Na3CrBr6 (P-31c)

Na3CrBr6 was derived from Na3CrCl6 (P-31c) by replacing Cl by Br.

Method
r2SCAN: meta-GGA DFT (our DFT code), gave the structure
PBE0: hybrid DFT (VASP), at the r2SCAN geometry
PBEsol: plane-wave DFT (our DFT code), relaxed for itself

Computing times, on virtual CPUs of a shared Intel Xeon (Granite Rapids) server
Method | k-points | One run
r2SCAN (our DFT code) | 4×4×2 | 1.6 min on 6 CPUs
PBEsol (our DFT code) | 4×4×2 | 2 min on 2 CPUs
r2SCAN+rVV10 (our DFT code) | 4×4×2 | 4.2 min on 2 CPUs
PBE0 (VASP) | 2×2×1 | not given
One run is the wall time to compute the 20-atom cell from scratch, at fixed geometry with those k-points, plus any analysis of its bands, orbitals and charges, which differs between methods.

The formation energy's elemental references include the Br2 molecule. Bulk Na3CrBr6 was computed with parallel spins. At its relaxed geometry under PBEsol, one antiparallel start ends within 15 meV per magnetic atom, so the true order is left open.

Structure
data_Na3CrBr6
_symmetry_space_group_name_H-M 'P-31c'
_symmetry_Int_Tables_number 163
_cell_length_a 7.21
_cell_length_b 7.21
_cell_length_c 12.756
_cell_angle_alpha 90
_cell_angle_beta 90
_cell_angle_gamma 120
loop_
_atom_site_label
_atom_site_fract_x
_atom_site_fract_y
_atom_site_fract_z
Na1 0 0 0.25
Na2 0.6667 0.3333 0.039
Br1 0.0544 0.3759 0.1336
Cr1 0.3333 0.6667 0.25

Stability
At 0 K, r2SCAN finds no imaginary vibration at the zone centre.

Properties
Property | Method and value
Band gap (eV) | r2SCAN gives 2.43, PBE0 gives 4.01, PBEsol gives 1.67
Formation energy (eV/atom) | r2SCAN gives −1.606, PBEsol gives −1.351
Spin moment per atom (μB) | r2SCAN gives 0.30, PBE0 gives 0.30, PBEsol gives 0.30
Volume per atom (Å³) | r2SCAN gives 28.71, PBEsol gives 28.28
Bulk modulus (GPa) | PBEsol gives 17
Harmonic-mean electron mass (m_e) | r2SCAN gives 4.967, PBEsol gives 4.420

In r2SCAN the valence edge is mainly Br p and Cr d; the conduction edge is mainly Cr d and Br p.